Relaxed structures: MgCd2Zn3O6

One point defect at a time was put into MgCd2Zn3O6: O vacancy (site 2 of 6); Zn vacancy (site 3 of 3); Cd vacancy (site 2 of 2). The perfect cell has 36 atoms. Its lattice was held, and the atoms relaxed.

MgCd2Zn3O6 (P3m1), relaxed in PBE (VASP):
{"group": "P3m1", "cell": {"a": 3.389, "c": 16.676}, "sites": [["Cd", "1b", "1/3", "2/3", 0.3363], ["Cd", "1b", "1/3", "2/3", 0.9903], ["Mg", "1b", "1/3", "2/3", 0.6677], ["O", "1b", "1/3", "2/3", 0.2017], ["O", "1b", "1/3", "2/3", 0.5487], ["O", "1b", "1/3", "2/3", 0.8555], ["O", "1c", "2/3", "1/3", 0.0474], ["O", "1c", "2/3", "1/3", 0.3933], ["O", "1c", "2/3", "1/3", 0.7007], ["Zn", "1c", "2/3", "1/3", 0.1661], ["Zn", "1c", "2/3", "1/3", 0.5119], ["Zn", "1c", "2/3", "1/3", 0.8199]]}

A neutral O vacancy (site 2 of 6) in MgCd2Zn3O6 (P3m1), 36-atom cell, relaxed in PBE (VASP):
{"group": "P31m", "cell": {"a": 5.869, "c": 16.676}, "sites": [["Cd", "1a", 0, 0, 0.0387], ["Cd", "1a", 0, 0, 0.6606], ["Cd", "2b", "1/3", "2/3", 0.0035], ["Cd", "2b", "1/3", "2/3", 0.6682], ["Mg", "1a", 0, 0, 0.3312], ["Mg", "2b", "1/3", "2/3", 0.3276], ["O", "1a", 0, 0, 0.4503], ["O", "1a", 0, 0, 0.7956], ["O", "2b", "1/3", "2/3", 0.1422], ["O", "2b", "1/3", "2/3", 0.4471], ["O", "2b", "1/3", "2/3", 0.8035], ["O", "3c", 0, 0.3077, 0.9581], ["O", "3c", 0, 0.3291, 0.2934], ["O", "3c", 0, 0.3393, 0.6066], ["Zn", "3c", 0, 0.3243, 0.8389], ["Zn", "3c", 0, 0.332, 0.1741], ["Zn", "3c", 0, 0.3361, 0.4878]]}

A neutral Zn vacancy (site 3 of 3) in MgCd2Zn3O6 (P3m1), 36-atom cell, spin-polarized, relaxed in PBE (VASP):
{"group": "P31m", "cell": {"a": 5.869, "c": 16.676}, "sites": [["Cd", "3c", 0, 0.6643, 0.664], ["Cd", "3c", 0, 0.6696, 0.0115], ["Mg", "3c", 0, 0.6678, 0.3315], ["O", "1a", 0, 0, 0.2996], ["O", "1a", 0, 0, 0.6084], ["O", "1a", 0, 0, 0.961], ["O", "2b", "1/3", "2/3", 0.3012], ["O", "2b", "1/3", "2/3", 0.6032], ["O", "2b", "1/3", "2/3", 0.9549], ["O", "3c", 0, 0.561, 0.7881], ["O", "3c", 0, 0.6646, 0.1473], ["O", "3c", 0, 0.6691, 0.451], ["Zn", "1a", 0, 0, 0.1797], ["Zn", "1a", 0, 0, 0.4885], ["Zn", "2b", "1/3", "2/3", 0.1815], ["Zn", "2b", "1/3", "2/3", 0.486], ["Zn", "2b", "1/3", "2/3", 0.8384]]}

A neutral Cd vacancy (site 2 of 2) in MgCd2Zn3O6 (P3m1), 36-atom cell, spin-polarized, relaxed in PBE (VASP):
{"group": "P31m", "cell": {"a": 5.869, "c": 16.676}, "sites": [["Cd", "1a", 0, 0, 0.0039], ["Cd", "2b", "1/3", "2/3", 0.0114], ["Cd", "2b", "1/3", "2/3", 0.6643], ["Mg", "1a", 0, 0, 0.3312], ["Mg", "2b", "1/3", "2/3", 0.3314], ["O", "1a", 0, 0, 0.1416], ["O", "1a", 0, 0, 0.4502], ["O", "1a", 0, 0, 0.811], ["O", "2b", "1/3", "2/3", 0.1458], ["O", "2b", "1/3", "2/3", 0.4511], ["O", "2b", "1/3", "2/3", 0.7978], ["O", "3c", 0, 0.3327, 0.2991], ["O", "3c", 0, 0.3393, 0.6055], ["O", "3c", 0, 0.3405, 0.953], ["Zn", "3c", 0, 0.3289, 0.8326], ["Zn", "3c", 0, 0.3301, 0.4891], ["Zn", "3c", 0, 0.3307, 0.1794]]}
